Relaxed structures: Au9InSn2

Biaxial strain was applied to Au9InSn2 in the (0001) plane. Positive strain is tensile. The atoms and the rest of the lattice relaxed, so that the only stress is the imposed one.

Au9InSn2 (P-6m2), relaxed in r2SCAN (VASP) (doubtful: two programs disagree under PBEsol):
{"group": "P-6m2", "cell": {"a": 3.594, "c": 22.317}, "sites": [["Au", "1b", 0, 0, 0.5], ["Au", "2g", 0, 0, 0.1655], ["Au", "2i", "2/3", "1/3", 0.083], ["Au", "2i", "2/3", "1/3", 0.2485], ["Au", "2i", "2/3", "1/3", 0.4174], ["In", "1a", 0, 0, 0], ["Sn", "2g", 0, 0, 0.333]]}

Au9InSn2 (P-6m2), relaxed in PBEsol (GPAW) (doubtful: two programs disagree under PBEsol):
{"group": "P-6m2", "cell": {"a": 3.495, "c": 22.848}, "sites": [["Au", "1b", 0, 0, 0.5], ["Au", "2g", 0, 0, 0.1655], ["Au", "2i", "2/3", "1/3", 0.0825], ["Au", "2i", "2/3", "1/3", 0.2487], ["Au", "2i", "2/3", "1/3", 0.4171], ["In", "1a", 0, 0, 0], ["Sn", "2g", 0, 0, 0.333]]}

Au9InSn2 (P-6m2), -3% biaxial strain in the (0001) plane, relaxed in r2SCAN (VASP):
{"group": "P-6m2", "cell": {"a": 3.484, "c": 23.241}, "sites": [["Au", "1b", 0, 0, 0.5], ["Au", "2g", 0, 0, 0.1653], ["Au", "2i", "2/3", "1/3", 0.0828], ["Au", "2i", "2/3", "1/3", 0.2482], ["Au", "2i", "2/3", "1/3", 0.4174], ["In", "1a", 0, 0, 0], ["Sn", "2g", 0, 0, 0.3329]]}

Au9InSn2 (P-6m2), -3% biaxial strain in the (0001) plane, relaxed in PBEsol (GPAW):
{"group": "P-6m2", "cell": {"a": 3.388, "c": 23.915}, "sites": [["Au", "1b", 0, 0, 0.5], ["Au", "2g", 0, 0, 0.1653], ["Au", "2i", "2/3", "1/3", 0.0824], ["Au", "2i", "2/3", "1/3", 0.2484], ["Au", "2i", "2/3", "1/3", 0.4172], ["In", "1a", 0, 0, 0], ["Sn", "2g", 0, 0, 0.3328]]}

Au9InSn2 (P-6m2), -1.5% biaxial strain in the (0001) plane, relaxed in r2SCAN (VASP):
{"group": "P-6m2", "cell": {"a": 3.538, "c": 22.76}, "sites": [["Au", "1b", 0, 0, 0.5], ["Au", "2g", 0, 0, 0.1654], ["Au", "2i", "2/3", "1/3", 0.0829], ["Au", "2i", "2/3", "1/3", 0.2484], ["Au", "2i", "2/3", "1/3", 0.4174], ["In", "1a", 0, 0, 0], ["Sn", "2g", 0, 0, 0.333]]}

Au9InSn2 (P-6m2), -1.5% biaxial strain in the (0001) plane, relaxed in PBEsol (GPAW):
{"group": "P-6m2", "cell": {"a": 3.44, "c": 23.398}, "sites": [["Au", "1b", 0, 0, 0.5], ["Au", "2g", 0, 0, 0.1654], ["Au", "2i", "2/3", "1/3", 0.0825], ["Au", "2i", "2/3", "1/3", 0.2485], ["Au", "2i", "2/3", "1/3", 0.4171], ["In", "1a", 0, 0, 0], ["Sn", "2g", 0, 0, 0.3328]]}

Au9InSn2 (P-6m2), +1.5% biaxial strain in the (0001) plane, relaxed in r2SCAN (VASP):
{"group": "P-6m2", "cell": {"a": 3.646, "c": 21.913}, "sites": [["Au", "1b", 0, 0, 0.5], ["Au", "2g", 0, 0, 0.1655], ["Au", "2i", "2/3", "1/3", 0.083], ["Au", "2i", "2/3", "1/3", 0.2484], ["Au", "2i", "2/3", "1/3", 0.4174], ["In", "1a", 0, 0, 0], ["Sn", "2g", 0, 0, 0.3331]]}

Au9InSn2 (P-6m2), +1.5% biaxial strain in the (0001) plane, relaxed in PBEsol (GPAW):
{"group": "P-6m2", "cell": {"a": 3.545, "c": 22.402}, "sites": [["Au", "1b", 0, 0, 0.5], ["Au", "2g", 0, 0, 0.1656], ["Au", "2i", "2/3", "1/3", 0.0827], ["Au", "2i", "2/3", "1/3", 0.2489], ["Au", "2i", "2/3", "1/3", 0.4171], ["In", "1a", 0, 0, 0], ["Sn", "2g", 0, 0, 0.3331]]}

Au9InSn2 (P-6m2), +3% biaxial strain in the (0001) plane, relaxed in r2SCAN (VASP) (doubtful: two programs disagree under PBEsol):
{"group": "P-6m2", "cell": {"a": 3.7, "c": 21.383}, "sites": [["Au", "1b", 0, 0, 0.5], ["Au", "2g", 0, 0, 0.1655], ["Au", "2i", "2/3", "1/3", 0.083], ["Au", "2i", "2/3", "1/3", 0.2485], ["Au", "2i", "2/3", "1/3", 0.4175], ["In", "1a", 0, 0, 0], ["Sn", "2g", 0, 0, 0.3331]]}

Au9InSn2 (P-6m2), +3% biaxial strain in the (0001) plane, relaxed in PBEsol (GPAW) (doubtful: two programs disagree under PBEsol):
{"group": "P-6m2", "cell": {"a": 3.597, "c": 21.971}, "sites": [["Au", "1b", 0, 0, 0.5], ["Au", "2g", 0, 0, 0.1657], ["Au", "2i", "2/3", "1/3", 0.0827], ["Au", "2i", "2/3", "1/3", 0.249], ["Au", "2i", "2/3", "1/3", 0.4171], ["In", "1a", 0, 0, 0], ["Sn", "2g", 0, 0, 0.3331]]}

Au9InSn2 (P-6m2), +3% biaxial strain in the (0001) plane, other dimensions held, relaxed in r2SCAN (VASP):
{"group": "P-6m2", "cell": {"a": 3.7, "c": 22.312}, "sites": [["Au", "1b", 0, 0, 0.5], ["Au", "2g", 0, 0, 0.1652], ["Au", "2i", "2/3", "1/3", 0.0831], ["Au", "2i", "2/3", "1/3", 0.2478], ["Au", "2i", "2/3", "1/3", 0.4177], ["In", "1a", 0, 0, 0], ["Sn", "2g", 0, 0, 0.333]]}

Au9InSn2 (P-6m2), +3% biaxial strain in the (0001) plane, other dimensions held, relaxed in PBEsol (GPAW):
{"group": "P-6m2", "cell": {"a": 3.597, "c": 22.87}, "sites": [["Au", "1b", 0, 0, 0.5], ["Au", "2g", 0, 0, 0.1653], ["Au", "2i", "2/3", "1/3", 0.0829], ["Au", "2i", "2/3", "1/3", 0.2482], ["Au", "2i", "2/3", "1/3", 0.4175], ["In", "1a", 0, 0, 0], ["Sn", "2g", 0, 0, 0.333]]}
